YbPd5Al2 (I4/mmm)

YbPd5Al2 was modelled from NpPd5Al2 (I4/mmm) by replacing Np by Yb.

PBEsol: plane-wave DFT (our DFT code), gave the structure
HSE06: hybrid DFT (our DFT code), at the PBEsol geometry

Computing times, on virtual CPUs of a shared AMD EPYC server
Method | k-points | One run
PBEsol (our DFT code) | 8×8×8 | 49 s on 1 CPU
MVS (VASP) | 8×8×8 | not given
r2SCAN (VASP) | 8×8×8 | not given
HSE06 (our DFT code) | 7×7×7 | 90 s on 16 CPUs
One run is the wall time to compute the 8-atom cell from scratch, at fixed geometry with those k-points, plus any analysis of its bands, orbitals and charges, which differs between methods.

HSE06 tends to make a metal's bands too wide and its moments too large, so a GGA is often nearer to measurement. The density of states is a broadened average over interpolated bands, and can be 20% or more from the value at the Fermi level itself.

The crystal is tetragonal (I4/mmm). Its primitive cell in JSON:
{"lattice_angstrom": [[0.0, -4.0904, 0.0], [-4.0904, 0.0, 0.0], [2.0452, -2.0452, -7.3317]], "species": ["Al", "Al", "Pd", "Pd", "Pd", "Pd", "Pd", "Yb"], "fractional": [[0.7474, 0.2526, 0.5053], [0.2526, 0.7474, 0.4947], [0.3558, 0.1442, 0.2884], [0.1442, 0.3558, 0.7116], [0.8558, 0.6442, 0.2884], [0.6442, 0.8558, 0.7116], [0.5, 0.5, 0.0], [0.0, 0.0, 0.0]]}

Property | Method and value
Formation energy (eV/atom) | PBEsol gives −0.864
Volume per atom (Å³) | PBEsol gives 15.33
Bulk modulus (GPa) | PBEsol gives 145
Density of states at E_F (states/eV per atom) | PBEsol gives 2.81, HSE06 gives 0.37

It has no band gap in PBEsol. It has none in HSE06 either. In VASP, PBEsol gives a density of states at E_F of 0.35 states/eV per atom. With 11×11×11 k-points in place of 8×8×8, PBEsol gives a density of states at E_F of 3.04 states/eV per atom.

The measured lattice constant a is 4.0867 Å (Benndorf et al., 2015), while PBEsol gives 4.090 Å. The measured lattice constant c is 14.592 Å (Benndorf et al., 2015), while PBEsol gives 14.663 Å.

At 0 K, PBEsol finds no imaginary vibration at the zone centre.